Relaxed structures: Mg2Cd2Se3Te

In Mg2Cd2Se3Te, every Mg atom was replaced by Be or Zn. Each began in the structure of Mg2Cd2Se3Te, and the atoms and the lattice relaxed within its symmetry.

Mg2Cd2Se3Te (P3m1), relaxed in PBEsol (VASP):
{"group": "P3m1", "cell": {"a": 4.343, "c": 14.112}, "sites": [["Cd", "1a", 0, 0, 0.2411], ["Cd", "1c", "2/3", "1/3", 0.9932], ["Mg", "1a", 0, 0, 0.7501], ["Mg", "1c", "2/3", "1/3", 0.5163], ["Se", "1a", 0, 0, 0.9325], ["Se", "1c", "2/3", "1/3", 0.1804], ["Se", "1c", "2/3", "1/3", 0.6981], ["Te", "1a", 0, 0, 0.44]]}
